Computed properties of SrNiLiGa (R3m)

SrNiLiGa was built from SrNiCuGa (R3m) by replacing Cu by Li.

The geometry is from r2SCAN (500 eV cutoff) under symmetry constraints. Values from the hybrid HSE06, PBEsol and the machine-learned potential MACE-MPA-0 follow a separate relaxation.

Computing times, on virtual CPUs of a shared Intel Xeon server
Method | k-points | One run
r2SCAN | 10×10×10 | 1.9 min on 1 CPU
PBEsol | 10×10×10 | 63 s on 1 CPU
r2SCAN+rVV10 | 10×10×10 | 62 s on 1 CPU
HSE06 | 8×8×8 | 94 s on 4 CPUs
MACE-MPA-0 | n/a | under 1 s on 1 CPU
One run is the wall time to compute the 4-atom cell from scratch, at fixed geometry with those k-points, plus any analysis of its bands, orbitals and charges, which differs between methods.

The properties listed below are for a state with no moment on Ni. The Fermi velocity is from interpolated bands, which at times puts it 10 to 20% too low. HSE06 tends to make a metal's bands too wide and its moments too large, so a GGA is often nearer to measurement. The density of states is a broadened average over interpolated bands, and can be 20% or more from the value at the Fermi level itself.

The crystal is trigonal (R3m). Its primitive cell in POSCAR format:
SrNiLiGa
1.0
2.1332 3.6949 0
-2.1332 3.6949 0
0 -2.4632 5.2878
Ni Li Ga Sr
1 1 1 1
Direct
0.8097 0.8097 0.4292
0.1932 0.1932 0.5795
0.4847 0.4847 0.4541
0.0055 0.0055 0.0166

Property | r2SCAN | HSE06 | PBEsol | MACE-MPA-0
Formation energy (eV/atom) | −0.268 | −0.248 | −0.263 | −0.292
Volume per atom (Å³) | 20.84 | 21.20 | 20.27 | 21.52
Bulk modulus (GPa) | n/a | n/a | n/a | 39
Density of states at E_F (states/eV per atom) | 0.64 | 0.60 | 0.66 | n/a
Highest phonon at Γ (cm⁻¹) | 413 | 404 | 410 | 388
Mean Fermi velocity (10⁵ m/s) | 4.3 | 5.0 | 4.1 | n/a

It has no band gap in r2SCAN, and the states at the Fermi level are mainly Ga p and Ni d. It has none in HSE06 either.

At 0 K, r2SCAN finds no imaginary vibration at the zone centre.